Crystal record: Mo6CoSe8 (R-3)

Mo6CoSe8 was derived from Mo6FeSe8 (R-3) by replacing Fe by Co.

Method
The geometry is from PBE (VASP, 450 eV cutoff) under symmetry constraints. Values from the machine-learned potential MACE-MPA-0 follow a separate relaxation.

Computing times, on virtual CPUs of a shared server
Method | k-points | One run
PBE (VASP) | 5×5×5 | 3.5 min on 12 CPUs
MACE-MPA-0 | n/a | under 1 s on 1 CPU
One run is the wall time to compute the 15-atom cell from scratch, at fixed geometry with those k-points, plus any analysis of its bands, orbitals and charges, which differs between methods.

A machine-learned potential finds that this structure, once disturbed, distorts and gains at least 34 meV per atom. The density of states is a broadened average over interpolated bands, and can be 20% or more from the value at the Fermi level itself. The spins were started parallel, and another order may lie lower.

Structure
The crystal is trigonal (R-3). Its primitive cell in extended XYZ format, in Å:
15
Lattice="4.8477 2.7988 3.6937 -4.8477 2.7988 3.6937 0 -5.5976 3.6937" pbc="T T T"
Co 0 0 0
Se -1.832 2.386 4.578
Se 1.832 -2.386 6.503
Se 0 0 2.379
Se 0 0 8.702
Se 2.982 0.394 4.578
Se -2.982 -0.394 6.503
Se -1.15 -2.779 4.578
Se 1.15 2.779 6.503
Mo 0.623 1.435 4.398
Mo -0.623 -1.435 6.683
Mo -1.554 -0.177 4.398
Mo 1.554 0.177 6.683
Mo 0.931 -1.257 4.398
Mo -0.931 1.257 6.683

Properties
Formation energy (eV/atom): PBE gives −0.390, MACE-MPA-0 gives −0.381
Spin moment per atom (μB): PBE gives 0.17
Volume per atom (Å³): PBE gives 20.05, MACE-MPA-0 gives 20.26
Density of states within 0.4 eV of E_F (states/eV per atom): PBE gives 0.68

It has no band gap in PBE, and the states at the Fermi level are mainly Mo d and Co d.

Stability
At 0 K, MACE-MPA-0 finds it unstable, with imaginary vibration at the zone centre (down to 46i cm⁻¹).